Relaxed structures: Ti2CoAl3

One point defect at a time was put into Ti2CoAl3: Al vacancy (site 2 of 6); Al vacancy (site 5 of 6). The perfect cell has 48 atoms. Its lattice was held, and the atoms relaxed.

A neutral Al vacancy (site 2 of 6) in Ti2CoAl3 (Pmm2), 48-atom cell, spin-polarized, relaxed in PBEsol:
{"group": "Fmm2", "cell": {"a": 7.839, "b": 15.351, "c": 23.028}, "sites": [["Al", "4a", 0, 0, 0.0815], ["Al", "4a", 0, 0, 0.4255], ["Al", "4a", 0, 0, 0.5767], ["Al", "4a", 0, 0, 0.767], ["Al", "4a", 0, 0, 0.8997], ["Al", "8c", 0, 0.1176, 0.9962], ["Al", "8c", 0, 0.1227, 0.166], ["Al", "8c", 0, 0.1255, 0.6638], ["Al", "8c", 0, 0.1302, 0.4984], ["Al", "8c", 0, 0.2479, 0.078], ["Al", "8c", 0, 0.2481, 0.9167], ["Al", "8c", 0, 0.2497, 0.2574], ["Al", "16e", 0.2492, 0.1255, 0.7571], ["Co", "8b", 0.25, 0.25, 0.4838], ["Co", "8c", 0, 0.1249, 0.3406], ["Co", "8c", 0, 0.1322, 0.839], ["Co", "8d", 0.2498, 0, 0.4963], ["Ti", "8b", 0.25, 0.25, 0.1713], ["Ti", "8b", 0.25, 0.25, 0.3363], ["Ti", "8d", 0.1934, 0, 0.3298], ["Ti", "8d", 0.2447, 0, 0.6717], ["Ti", "16e", 0.2484, 0.1215, 0.4167], ["Ti", "16e", 0.2497, 0.126, 0.0764]]}

A neutral Al vacancy (site 5 of 6) in Ti2CoAl3 (Pmm2), 48-atom cell, spin-polarized, relaxed in PBEsol:
{"group": "Fmm2", "cell": {"a": 7.839, "b": 15.351, "c": 23.028}, "sites": [["Al", "4a", 0, 0, 0.085], ["Al", "4a", 0, 0, 0.2734], ["Al", "4a", 0, 0, 0.4056], ["Al", "4a", 0, 0, 0.579], ["Al", "4a", 0, 0, 0.7518], ["Al", "8c", 0, 0.1, 0.992], ["Al", "8c", 0, 0.1189, 0.4963], ["Al", "8c", 0, 0.126, 0.6613], ["Al", "8c", 0, 0.1266, 0.1648], ["Al", "8c", 0, 0.2464, 0.9199], ["Al", "8c", 0, 0.2479, 0.0712], ["Al", "8c", 0, 0.2485, 0.757], ["Al", "16e", 0.2459, 0.1234, 0.2604], ["Co", "8b", 0.25, 0.25, 0.4895], ["Co", "8c", 0, 0.1265, 0.8386], ["Co", "8c", 0, 0.1311, 0.3414], ["Co", "8d", 0.2366, 0, 0.4848], ["Ti", "8b", 0.25, 0.25, 0.1705], ["Ti", "8b", 0.25, 0.25, 0.337], ["Ti", "8d", 0.1957, 0, 0.8436], ["Ti", "8d", 0.2479, 0, 0.1723], ["Ti", "16e", 0.2465, 0.1259, 0.4176], ["Ti", "16e", 0.2474, 0.123, 0.0742]]}
